TiVO4 (P21/c)

The starting structure is Materials Project mp-1191211.

Method
VASP relaxed the atoms and the lattice in PBE+U, with PBE PAW potentials (O, Ti_pv, V_pv), a 520 eV cutoff, Gaussian smearing of 0.05 eV, U = 3.25 eV on V d and 4×5×3 k-points along the computed cell's own vectors. r2SCAN was run once at that geometry, with no U, from the same starting spins. The spins are collinear and spin–orbit coupling is left out, so no moment has an orbital part. An atom's moment is the part within a sphere round it, so the atoms' moments needn't add up to the cell's. In a test, such moments on V to Ni lay typically 0.2 to 0.4 μB from measured ordered moments. In a test, a search of spin orders like the one below ended with antiparallel spins for three in four known antiferromagnets, and with parallel ones for seven in eight ferromagnets.

Computing times, on virtual CPUs of a shared server
Method | k-points | Work | Runs | Total CPU time
PBE+U (VASP) | 4×5×3 | 1 cell of 24 atoms, relaxed | 4 | 3.5 h
r2SCAN (VASP) | 4×5×3 | 1 cell of 24 atoms, fixed geometry | 1 | 1.7 h
A total includes any relaxation, mostly from another method's geometry, and further runs for band edges, spin states, other properties or references, whose cells and meshes can differ.

The PBE+U formation energy is against the pure elements, each relaxed by the same method but with no U on V. It includes the fitted corrections of Wang et al. (2021) that the Materials Project uses: −0.687 eV for each O and −1.700 eV for each V. In a test on known compounds, such values lay typically 0.05 eV per atom from measured enthalpies, and over 0.18 in one case of ten. It doesn't show whether the crystal is stable against other compounds.

Structure
The crystal is monoclinic (P21/c). Its 24-atom cell in JSON:
{"lattice_angstrom": [[7.4646, 0.0, 0.0045], [0.0, 4.718, 0.0], [-6.1505, 0.0, 7.5804]], "species": ["O", "O", "O", "O", "O", "O", "O", "O", "O", "O", "O", "O", "O", "O", "O", "O", "Ti", "Ti", "Ti", "Ti", "V", "V", "V", "V"], "fractional": [[0.6152, 0.2889, 0.3557], [0.3848, 0.7889, 0.1443], [0.3848, 0.7111, 0.6443], [0.6152, 0.2111, 0.8557], [0.8792, 0.2509, 0.7231], [0.1208, 0.7509, 0.7769], [0.1208, 0.7491, 0.2769], [0.8792, 0.2491, 0.2231], [0.1287, 0.1855, 0.1058], [0.8713, 0.6855, 0.3942], [0.8713, 0.8145, 0.8942], [0.1287, 0.3145, 0.6058], [0.3725, 0.2155, 0.4805], [0.6275, 0.7155, 0.0195], [0.6275, 0.7845, 0.5195], [0.3725, 0.2845, 0.9805], [0.5998, 0.5315, 0.1841], [0.4002, 0.0315, 0.3159], [0.4002, 0.4685, 0.8159], [0.5998, 0.9685, 0.6841], [0.8688, 0.5084, 0.5809], [0.1312, 0.0084, 0.9191], [0.1312, 0.4916, 0.4191], [0.8688, 0.9916, 0.0809]]}

Spin moments in μB, in the same order of atoms:
PBE+U: −0.01 −0.01 −0.01 −0.01 −0.07 −0.07 −0.07 −0.07 −0.02 −0.02 −0.02 −0.02 −0.01 −0.01 −0.01 −0.01 0.03 0.03 0.03 0.03 1.05 1.05 1.05 1.05
r2SCAN: 0.00 0.00 0.00 0.00 −0.09 −0.09 −0.09 −0.09 −0.02 −0.02 −0.02 −0.02 −0.01 −0.01 −0.01 −0.01 0.04 0.04 0.04 0.04 1.04 1.04 1.04 1.04

Results
Property | Method and value
Net spin moment of the 24-atom cell | PBE+U gives 4.00 μB, r2SCAN gives 4.00 μB
Formation energy | PBE+U gives −2.942 eV/atom
Volume | PBE+U gives 11.13 Å³ per atom

In PBE+U the state given has parallel spins, and a gap at the computed k-points. Its spins started with sizes of 0.6 μB on Ti and 3 μB on V. The crystal was first relaxed from a start with parallel spins, and two other patterns of signs were then tried at that geometry. The first state is the one given. The nearest other had antiparallel spins that cancel, and lay 10 meV per atom of V above it. So small a difference leaves the true order open. The relaxation kept the symmetry of the atoms and their starting spins. Any distortions of under 0.02 Å were then averaged out.